Orthorhombic CaTiO2Se from first principles

CaTiO2Se was modelled from BaTiO2S (Amm2; itself made from BaTiO3 by substitution) by replacing S by Se, then replacing Ba by Ca.

Structure relaxed by PBE in the program VASP. Also run on that structure: the hybrid HSE06 (VASP). Relaxed separately: the machine-learned potential MACE-MPA-0.

Computing times, on virtual CPUs of a shared server
Method | k-points | One run
PBE (VASP) | 6×6×6 | 68 s on 1 CPU
r2SCAN+rVV10 (VASP) | 6×6×6 | 3.1 min on 1 CPU
HSE06 (VASP) | 3×3×3 | 3.1 min on 1 CPU
MACE-MPA-0 | n/a | under 1 s on 1 CPU
One run is the wall time to compute the 5-atom cell from scratch, at fixed geometry with those k-points, plus any analysis of its bands, orbitals and charges, which differs between methods.

The cell's proportions changed by 23% as it relaxed. A machine-learned potential finds that this structure, once disturbed, distorts and gains at least 166 meV per atom. The HSE06 k-mesh misses a band edge, which was reached by a step of 0.58 eV along the PBE bands. In PBE, the conduction edge lies off the points of symmetry and was only roughly located, which at times puts the electron mass 10% or more off.

The crystal is orthorhombic (Amm2). Its primitive cell in JSON:
{"lattice_angstrom": [[5.1399, 0.0, 0.0], [0.0, 2.8357, 2.8549], [0.0, -2.8357, 2.8549]], "species": ["O", "O", "Se", "Ti", "Ca"], "fractional": [[0.5, 0.9893, 0.5099], [0.5, 0.5099, 0.9893], [0.0, 0.4656, 0.4656], [0.5, 0.5459, 0.5459], [0.0, 0.9692, 0.9692]]}

Property | Method and value
Band gap (eV) | PBE gives 1.71, HSE06 gives 3.11
Formation energy (eV/atom) | PBE gives −2.339, MACE-MPA-0 gives −2.394
Volume per atom (Å³) | PBE gives 16.64, MACE-MPA-0 gives 16.67
Harmonic-mean electron mass (m_e) | PBE gives 0.589

In PBE the gap is indirect; the valence edge is mainly O p; the conduction edge is mainly Ti d.

At 0 K, MACE-MPA-0 finds it unstable, with imaginary vibration at the zone centre (down to 209i cm⁻¹).